Trigonal CuFeSe2 from first principles

The starting structure is that of ZnSe (P6_3mc), with Zn replaced by equal parts of Cu and Fe in one ordered arrangement.

How was it computed?
The geometry is from PBE (GPAW, 550 eV cutoff) under symmetry constraints. Values from the machine-learned potential MACE-MPA-0 follow a separate relaxation.

Computing times, on virtual CPUs of a shared server
Method | k-points | One run
PBE (GPAW) | 12×12×6 | 94 s on 8 CPUs
MACE-MPA-0 | n/a | under 1 s on 1 CPU
One run is the wall time to compute the 4-atom cell from scratch, at fixed geometry with those k-points, plus any analysis of its bands, orbitals and charges, which differs between methods.

The density of states is a broadened average over interpolated bands, and can be 20% or more from the value at the Fermi level itself. The Fermi velocity is from interpolated bands, which at times puts it 10 to 20% too low. The spins were started parallel, and another order may lie lower.

Where are the atoms?
data_CuFeSe2
_symmetry_space_group_name_H-M 'P3m1'
_symmetry_Int_Tables_number 156
_cell_length_a 3.918
_cell_length_b 3.918
_cell_length_c 6.532
_cell_angle_alpha 90
_cell_angle_beta 90
_cell_angle_gamma 120
loop_
_atom_site_label
_atom_site_fract_x
_atom_site_fract_y
_atom_site_fract_z
Fe1 0.6667 0.3333 0.5114
Cu1 0.3333 0.6667 0.9972
Se1 0.3333 0.6667 0.3704
Se2 0.6667 0.3333 0.871

What does the calculation predict?
Formation energy (eV/atom): PBE gives −0.103, MACE-MPA-0 gives −0.112
Spin moment per atom (μB): PBE gives 0.95
Volume per atom (Å³): PBE gives 21.71, MACE-MPA-0 gives 21.42
Bulk modulus (GPa): MACE-MPA-0 gives 55
Density of states at E_F (states/eV per atom): PBE gives 1.04
Highest phonon at Γ (cm⁻¹): MACE-MPA-0 gives 237
Mean Fermi velocity (10⁵ m/s): PBE gives 1.9

It has no band gap in PBE, and the states at the Fermi level are mainly Fe d.

What is known of its stability?
At 0 K, PBE in the program VASP finds no imaginary vibration at the zone centre.